Relaxed structures: In2AlN3

One point defect at a time was put into In2AlN3: In-on-Al antisite; Al interstitial. The perfect cell has 36 atoms. Its lattice was held, and the atoms relaxed.

A neutral In-on-Al antisite in In2AlN3 (Cmc21), 36-atom cell, relaxed in PBEsol (Quantum ESPRESSO):
36
Lattice="0 -5.8566 -5.4401 -5.0877 2.9283 -5.4401 5.0877 2.9283 -5.4401" pbc="T T T"
N -1.548 -1.063 -14.222
N 1.548 -1.063 -14.222
N 0 -2.152 -11.754
N 0 3.714 -11.747
N -3.559 -1.873 -11.513
N 3.559 -1.873 -11.513
N -1.544 1.072 -11.512
N 1.544 1.072 -11.512
In -1.67 -1.005 -11.001
In 1.67 -1.005 -11.001
Al 0 1.999 -10.94
N 0 2.153 -9.04
N -1.699 -0.969 -8.874
N 1.699 -0.969 -8.874
N -3.547 1.866 -8.765
N 3.547 1.866 -8.765
In 0 -2 -8.216
In -3.468 -1.915 -8.222
In 3.468 -1.915 -8.222
In -1.662 1.044 -8.236
In 1.662 1.044 -8.236
Al 0 3.861 -8.22
N 0 -2.131 -6.115
N -1.559 1.055 -6.092
N 1.559 1.055 -6.092
In -1.675 -0.993 -5.464
In 1.675 -0.993 -5.464
In -3.439 1.914 -5.507
In 3.439 1.914 -5.507
Al 0 1.962 -5.544
Al 0 -3.88 -5.449
N 0 1.957 -3.672
N 0 -3.717 -3.569
Al 0 -2 -2.772
In -1.66 0.983 -2.78
In 1.66 0.983 -2.78

A neutral Al interstitial in In2AlN3 (Cmc21), 36-atom cell, relaxed in PBEsol (Quantum ESPRESSO):
37
Lattice="0 -5.8566 -5.4401 -5.0877 2.9283 -5.4401 5.0877 2.9283 -5.4401" pbc="T T T"
N -1.48 -0.916 -14.561
N 1.57 -0.983 -14.293
In -1.584 1.104 -12.635
N -0.125 -2.125 -11.883
N 0.012 3.571 -11.854
N -3.471 -1.859 -11.644
N 1.513 1.127 -11.585
N 3.569 -1.85 -11.495
In 1.518 -0.95 -11.282
In -1.669 -1.142 -10.768
Al 0.11 2.046 -10.738
N -1.561 1.054 -10.589
Al 3.463 -1.907 -9.554
N 0.032 -3.713 -9.147
N 1.658 -1.164 -9.134
N 3.565 1.864 -8.864
N 0.191 2.224 -8.912
N -1.53 -1.124 -8.657
N -3.575 1.947 -8.639
Al 0.103 -1.996 -8.354
In -3.522 -1.842 -8.308
In 1.726 0.874 -8.35
In -1.594 1.049 -8.317
Al -0.004 3.968 -8.333
N 0.123 -2.078 -6.463
N 1.494 1.009 -6.198
N -1.556 1.055 -6.128
In 3.423 1.772 -5.828
Al 0.137 -3.781 -5.739
In -1.624 -1.029 -5.648
In -3.454 1.915 -5.64
Al -0.016 2.001 -5.624
In 1.52 -0.943 -5.31
N -0.019 -3.67 -3.872
Al -0.005 -2.03 -2.868
In -1.636 1.024 -2.932
In 1.768 1.138 -2.9
